Relaxed structures: HfTiC2

In HfTiC2, one Ti atom in 7 was replaced by Ag or Ta. All runs used one cell of 28 atoms, in which the atoms and the lattice relaxed.

Ag substituting for Ti in HfTiC2 (R-3m), 1 in 7, relaxed in LDA (Quantum ESPRESSO):
{"group": "R-3", "cell": {"a": 8.355, "c": 15.257}, "sites": [["Ag", "3a", 0, 0, 0], ["C", "6c", 0, 0, 0.2526], ["C", "18f", 0.0467, 0.809, 0.4119], ["C", "18f", 0.0482, 0.8018, 0.9193], ["Hf", "3b", 0, 0, 0.5], ["Hf", "18f", 0.0492, 0.8111, 0.1651], ["Ti", "18f", 0.0448, 0.8103, 0.6666]]}

Ta substituting for Ti in HfTiC2 (R-3m), 1 in 7, relaxed in LDA (Quantum ESPRESSO):
{"group": "R-3", "cell": {"a": 8.311, "c": 15.354}, "sites": [["C", "6c", 0, 0, 0.2546], ["C", "18f", 0.0477, 0.8097, 0.4123], ["C", "18f", 0.0479, 0.809, 0.9206], ["Hf", "3b", 0, 0, 0.5], ["Hf", "18f", 0.0478, 0.8089, 0.1673], ["Ta", "3a", 0, 0, 0], ["Ti", "18f", 0.0466, 0.81, 0.6666]]}
